Relaxed structures: HfTiN2

The amount of W in HfTiN2 was varied, by putting it in place of one Hf atom in cells of 32 and 16 atoms. In each cell the atoms and the lattice relaxed.

W substituting for Hf in HfTiN2 (C2/m), 12.5% W, relaxed in PBEsol (VASP):
32
Lattice="-5.0958 -4.6155 -0.0043 -4.1772 1.5422 -5.2697 6.0171 -1.5376 -5.2553" pbc="T T T"
Hf 0.436 -1.551 -9.835
N -0.997 -3.067 -9.215
Ti -2.262 -4.596 -8.517
Ti -2.274 -1.529 -8.517
N -3.721 -3.069 -7.9
N 1.379 -1.527 -7.898
Ti -0.035 -3.076 -7.256
Ti -0.044 -0.038 -7.285
N -1.363 -4.618 -6.604
N -6.441 -3.08 -6.609
N -1.373 -1.537 -6.607
Hf -2.796 -3.077 -5.961
Hf 2.302 -1.568 -5.956
Hf -2.799 0.033 -5.963
N -9.265 -3.069 -5.271
N 0.933 -3.093 -5.267
N -4.17 -1.527 -5.269
N 0.927 0 -5.255
Hf -0.439 -4.619 -4.581
Hf -5.576 -3.061 -4.596
Hf -0.464 -1.532 -4.566
N -1.893 -3.079 -3.908
N 3.202 -1.526 -3.919
N -1.896 -0.013 -3.907
Ti -3.204 -4.598 -3.204
Ti -3.255 -1.576 -3.214
N -4.651 -3.074 -2.655
N 0.454 -1.541 -2.625
Ti -1.01 -3.076 -1.987
Ti -0.911 0.063 -2.009
N -2.267 -1.528 -1.359
W -3.721 -3.084 -0.76

W substituting for Hf in HfTiN2 (C2/m), 25% W, relaxed in PBEsol (VASP):
16
Lattice="5.0774 1.5433 0.0148 0.0103 6.1389 0.0169 -0.9066 3.0824 5.2542" pbc="T T T"
N 0.022 3.069 0.023
Hf 3.718 3.068 0.685
Hf 3.671 6.166 0.694
N 2.235 1.547 1.331
N 2.283 4.607 1.369
Ti 0.939 3.101 2.06
Ti 0.951 6.102 2.091
N 4.612 3.086 2.645
N 4.597 6.12 2.617
Ti 3.17 4.629 3.289
Ti 3.338 7.642 3.302
N 1.909 3.074 3.908
N 1.921 6.182 3.927
W 0.466 4.652 4.483
Hf 0.476 7.692 4.582
N -0.881 3.102 5.249
